Relaxed structures: BiNiO3

The crystal structure of BiNiO3 was changed from R-3c to Imma or Pm-3m. The composition was held, and the atoms and the lattice relaxed within each structure's symmetry.

BiNiO3 (R-3c), unstable to distortion according to a learned potential, relaxed in WC (Quantum ESPRESSO):
{"group": "R-3c", "cell": {"a": 5.452, "c": 12.716}, "sites": [["Bi", "6a", 0, 0, 0.25], ["Ni", "6b", 0, 0, 0], ["O", "18e", 0, 0.4282, 0.25]]}

BiNiO3 (R-3c), unstable to distortion according to a learned potential, relaxed in OFR2 (VASP):
{"group": "R-3c", "cell": {"a": 5.441, "c": 12.737}, "sites": [["Bi", "6a", 0, 0, 0.25], ["Ni", "6b", 0, 0, 0], ["O", "18e", 0, 0.4292, 0.25]]}

BiNiO3 (Imma), spin-polarized, unstable to distortion according to a learned potential, relaxed in PBEsol (VASP) (doubtful):
{"group": "Imma", "cell": {"a": 5.281, "b": 7.575, "c": 5.462}, "sites": [["Bi", "4e", 0, 0.25, 0.4841], ["Ni", "4a", 0, 0, 0], ["O", "4e", 0, 0.25, 0.9209], ["O", "8g", 0.25, 0.0496, 0.25]]}

BiNiO3 (Imma), spin-polarized, unstable to distortion according to a learned potential, relaxed in OFR2 (VASP):
{"group": "Imma", "cell": {"a": 5.291, "b": 7.632, "c": 5.463}, "sites": [["Bi", "4e", 0, 0.25, 0.5175], ["Ni", "4a", 0, 0, 0], ["O", "4e", 0, 0.25, 0.0803], ["O", "8g", 0.25, 0.0516, 0.75]]}

BiNiO3 (Pm-3m), unstable to distortion according to a learned potential, relaxed in PBEsol (VASP):
{"group": "Pm-3m", "cell": {"a": 3.767}, "sites": [["Bi", "1a", 0, 0, 0], ["Ni", "1b", 0.5, 0.5, 0.5], ["O", "3c", 0, 0.5, 0.5]]}

BiNiO3 (Pm-3m), unstable to distortion according to a learned potential, relaxed in WC (Quantum ESPRESSO):
{"group": "Pm-3m", "cell": {"a": 3.774}, "sites": [["Bi", "1a", 0, 0, 0], ["Ni", "1b", 0.5, 0.5, 0.5], ["O", "3c", 0, 0.5, 0.5]]}

BiNiO3 (Pm-3m), unstable to distortion according to a learned potential, relaxed in OFR2 (VASP):
{"group": "Pm-3m", "cell": {"a": 3.771}, "sites": [["Bi", "1a", 0, 0, 0], ["Ni", "1b", 0.5, 0.5, 0.5], ["O", "3c", 0, 0.5, 0.5]]}
